Computed properties of In2Au4SbAs (I4/mmm)

This crystal was derived from In2Au4SbBi (Fmmm) by replacing Bi by As.

How was it computed?
PBEsol: plane-wave DFT (VASP), gave the structure
HSE06: hybrid DFT (VASP), at the PBEsol geometry
PET-OMat-S: machine-learned potential, relaxed for itself

Computing times, on virtual CPUs of a shared Intel Xeon server
Method | k-points | One run
PBEsol (VASP) | 7×7×7 | not given
r2SCAN (GPAW) | 7×7×7 | 3 min on 8 CPUs
SCAN+rVV10 (VASP) | 7×7×7 | not given
HSE06 (VASP) | 6×6×6 | not given
PET-OMat-S | n/a | under 1 s on 1 CPU
One run is the wall time to compute the 8-atom cell from scratch, at fixed geometry with those k-points, plus any analysis of its bands, orbitals and charges, which differs between methods. HSE06 (VASP) takes its exact exchange from every second k-point along each axis.

A machine-learned potential finds that this structure, once disturbed, distorts and gains at least 38 meV per atom. HSE06 tends to make a metal's bands too wide and its moments too large, so a GGA is often nearer to measurement. The density of states is a broadened average over interpolated bands, and can be 20% or more from the value at the Fermi level itself.

Where are the atoms?
data_In2Au4SbAs
_symmetry_space_group_name_H-M 'I4/mmm'
_symmetry_Int_Tables_number 139
_cell_length_a 5.55
_cell_length_b 5.55
_cell_length_c 11.173
_cell_angle_alpha 90
_cell_angle_beta 90
_cell_angle_gamma 90
loop_
_atom_site_label
_atom_site_fract_x
_atom_site_fract_y
_atom_site_fract_z
In1 0 0.5 0.25
Sb1 0 0 0.5
Au1 0 0.5 0
Au2 0 0 0.2412
As1 0 0 0

What is known of its stability?
At 0 K, PBEsol finds a vibration that is very soft or unstable.

What does the calculation predict?
Formation energy (eV/atom): PBEsol gives −0.046, PET-OMat-S gives −0.049
Volume per atom (Å³): PBEsol gives 21.51, PET-OMat-S gives 22.91
Bulk modulus (GPa): PET-OMat-S gives 68
Density of states at E_F (states/eV per atom): PBEsol gives 0.45, HSE06 gives 0.31
Highest phonon at Γ (cm⁻¹): PBEsol gives 152, PET-OMat-S gives 139

It has no band gap in PBEsol. It has none in HSE06 either. With 10×10×10 k-points in place of 7×7×7, PBEsol gives a density of states at E_F of 0.36 states/eV per atom. Local-orbital AM05 in the program SIESTA disagrees on the formation energy, giving 0.080 eV/atom.